Relaxed structures: Al5P3Sb2

One point defect at a time was put into Al5P3Sb2: Al vacancy (site 1 of 3); P vacancy (site 1 of 2); Sb vacancy. The perfect cell has 30 atoms. Its lattice was held, and the atoms relaxed.

A neutral Al vacancy (site 1 of 3) in Al5P3Sb2 (I-4m2), 30-atom cell, relaxed in PBEsol (VASP):
29
Lattice="4.0642 4.0642 0 4.0642 -8.1285 0 -2.0321 -2.0321 -14.3372" pbc="T T T"
Al 1.938 -6.128 -14.256
Al -1.938 -2 -14.256
Al 2.032 -2.032 -14.223
P 4.064 -6.096 -13.064
P 0.039 -2.077 -12.919
P 4.025 -1.987 -12.919
Al 3.928 -4.053 -11.858
Al 0.137 -0.012 -11.858
Sb 1.518 -4.039 -10.258
Sb 2.547 -0.026 -10.258
Sb 2.032 -8.128 -10.166
Al 1.963 -6.055 -8.513
Al 2.032 -2.032 -8.514
Al 2.101 1.991 -8.513
P 4.064 -6.096 -7.263
P 4.039 -2.078 -7.161
P 0.025 -1.986 -7.161
Al 4.061 -8.081 -5.872
Al 4.067 -4.112 -5.872
Al 4.064 0 -5.891
Sb 2.026 -4.091 -4.228
Sb 6.096 -4.064 -4.224
Sb 2.038 0.027 -4.228
Al 2.032 -2.032 -2.556
Al 6.066 -2.047 -2.52
Al 2.062 2.047 -2.52
P 4.064 -6.096 -1.278
P 4.038 -2.045 -1.235
P 4.09 2.045 -1.235

A neutral P vacancy (site 1 of 2) in Al5P3Sb2 (I-4m2), 30-atom cell, relaxed in PBEsol (VASP):
29
Lattice="4.0642 4.0642 0 4.0642 -8.1285 0 -2.0321 -2.0321 -14.3372" pbc="T T T"
Al 2.065 -10.032 -14.073
Al 1.999 -2.161 -14.073
P 4.007 -6.086 -12.989
P 4.121 -2.042 -12.989
Al 0.152 -3.84 -12.095
Al -0.152 -0.225 -12.095
Al 4.064 -4.064 -11.667
Sb 2.032 0 -10.459
Sb 2.116 -8.152 -10.137
Sb 1.949 -4.041 -10.137
Al 2.057 -1.954 -8.578
Al 2.007 1.954 -8.578
Al 2.032 -6.096 -8.492
P 4.072 -6.102 -7.192
P 0 -2.032 -7.233
P 4.056 -2.026 -7.192
Al 4.064 -4.064 -5.86
Al -0.005 -0.008 -5.866
Al 4.069 0.008 -5.866
Sb 6.101 -4.082 -4.192
Sb 2.027 -4.046 -4.192
Sb 2.032 0 -4.172
Al 6.096 -2.032 -2.554
Al 1.968 -2.041 -2.482
Al 2.096 2.041 -2.482
P 4.085 -6.115 -1.257
P 4.043 -2.013 -1.257
P 4.064 2.032 -1.011
Al 4.064 -4.064 -0.01

A neutral Sb vacancy in Al5P3Sb2 (I-4m2), 30-atom cell, spin-polarized, relaxed in PBEsol (VASP):
29
Lattice="4.0642 4.0642 0 4.0642 -8.1285 0 -2.0321 -2.0321 -14.3372" pbc="T T T"
P 4.041 -6.091 -13.06
P 0 -2.032 -13.094
P 4.087 -2.037 -13.06
Al -0.003 -4.061 -11.751
Al 0.003 -0.003 -11.751
Al 4.064 -4.064 -11.749
Sb 2.029 -8.103 -10.092
Sb 2.035 -4.089 -10.092
Sb 2.032 0 -10.063
Al 2.032 -6.096 -8.389
Al 6.094 -6.05 -8.432
Al 2.035 -2.078 -8.432
P 4.089 -6.103 -7.084
P 0 -2.032 -7.121
P 4.039 -2.026 -7.084
Al 4.064 -4.064 -5.785
Al 0.407 -0.025 -5.798
Al 3.657 0.025 -5.798
Sb 6.284 -4.267 -4.219
Sb 1.844 -3.861 -4.219
Al 6.096 -2.032 -2.664
Al 2.009 -1.572 -2.659
Al 2.055 1.572 -2.659
P 4.073 -6.12 -1.376
P 4.055 -2.008 -1.376
P 4.064 2.032 -1.347
Al 4.064 -4.064 -0.079
Al 8.08 -4.064 -0.044
Al 4.112 0 -0.044
